Computed properties of Pb2CdSn2S5 (R3m)

This crystal was built from Pb2CdSn2Se5 (R3m; itself made from PbSe by substitution) by replacing Se by S.

We optimised the atoms and lattice with plane-wave HSE06 in VASP, keeping the symmetry. For comparison we relaxed it with r2SCAN (VASP) and the machine-learned potential SevenNet-0.

Computing times, on virtual CPUs of a shared Intel Xeon server
Method | k-points | One run
HSE06 (VASP) | 3×3×3 | 4.8 min on 16 CPUs
r2SCAN (VASP) | 7×7×7 | 5.9 min on 2 CPUs
SevenNet-0 | n/a | under 1 s on 1 CPU
One run is the wall time to compute the 10-atom cell from scratch, at fixed geometry with those k-points, plus any analysis of its bands, orbitals and charges, which differs between methods. Semilocal runs correct the energies, forces and stresses of HSE06 (VASP) for a coarse k-mesh, and a single run's time leaves them out.

Spin-orbit coupling is left out of the properties listed below, though the crystal holds Pb. The formation energy's elemental references include the S8 molecule. The HSE06 k-mesh is coarse, which can put its gap about 0.1 eV off.

The crystal is trigonal (R3m). Its primitive cell in POSCAR format:
Pb2CdSn2S5
1.0
-4.1029 0 0
-2.0515 0 -3.5533
2.0515 -16.797 1.1844
S Cd Sn Pb
5 1 2 2
Direct
0.7026 0.7026 0.1078
0.107 0.107 0.3209
0.4988 0.4988 0.4964
0.8989 0.8989 0.6967
0.2987 0.2987 0.8961
0.7998 0.7998 0.3995
0.1966 0.1966 0.5899
0.5966 0.5966 0.7899
0.9986 0.9986 0.9958
0.4024 0.4024 0.2072

Method | Band gap (eV) | Formation energy (eV/atom) | Volume per atom (Å³) | Harmonic-mean hole mass (m_e)
HSE06 | 0.68 | −0.465 | 24.49 | n/a
r2SCAN | 0.45 | −0.559 | 24.51 | 0.28
SevenNet-0 | n/a | −0.476 | 25.17 | n/a

GAM in the program VASP disagrees on the harmonic-mean hole mass, giving 0.91 m_e. Local-orbital AM05 in the program SIESTA disagrees on the harmonic-mean hole mass, giving 0.74 m_e. mBJ in the program VASP has no result, as it failed a test of convergence.

At 0 K, SevenNet-0 finds it unstable, with imaginary vibration at the zone centre (down to 34i cm⁻¹).